Crystal record: DyGaO3 (R3c)

This crystal was modelled from GdGaO3 (R3c; itself made from Ga2O3 by substitution) by replacing Gd by Dy.

Method
The geometry is from PBE (420 eV cutoff) under symmetry constraints. Values from the machine-learned potential MACE-MPA-0 follow a separate relaxation.

Computing times, on virtual CPUs of a shared Intel Xeon (Granite Rapids) server
Method | k-points | One run
PBE | 6×6×6 | 83 s on 6 CPUs
HSE06 | 3×3×3 | 3.3 min on 2 CPUs
MACE-MPA-0 | n/a | under 1 s on 1 CPU
One run is the wall time to compute the 10-atom cell from scratch, at fixed geometry with those k-points, plus any analysis of its bands, orbitals and charges, which differs between methods.

PBE often misses the gap of magnetic compounds like this one. PBE: Without U the 4f levels lie too near the Fermi level. Bulk DyGaO3 was computed with parallel spins. At its relaxed geometry under PBE, the lower of two antiparallel starts ends within 15 meV per magnetic atom, so the true order is left open.

Structure
data_DyGaO3
_symmetry_space_group_name_H-M 'R3c'
_symmetry_Int_Tables_number 161
_cell_length_a 5.469
_cell_length_b 5.469
_cell_length_c 13.65
_cell_angle_alpha 90
_cell_angle_beta 90
_cell_angle_gamma 120
loop_
_atom_site_label
_atom_site_fract_x
_atom_site_fract_y
_atom_site_fract_z
O1 0.3196 0.0627 0.2565
Ga1 0 0 0.3543
Dy1 0 0 0.1263

Dy has 6 O at 2.26 to 2.39 Å; Ga has 6 O at 1.97 to 2.09 Å.

Properties
Property | Method and value
Formation energy (eV/atom) | PBE gives −2.533, MACE-MPA-0 gives −2.835
Spin moment per atom (μB) | PBE gives 1.00
Volume per atom (Å³) | PBE gives 11.78, MACE-MPA-0 gives 11.69
Bulk modulus (GPa) | MACE-MPA-0 gives 128

It has no band gap in PBE. r2SCAN in a DFT program has no result, as it didn't converge within the allowed steps.

Stability
At 0 K, MACE-MPA-0 finds no imaginary vibration in a supercell of 80 atoms.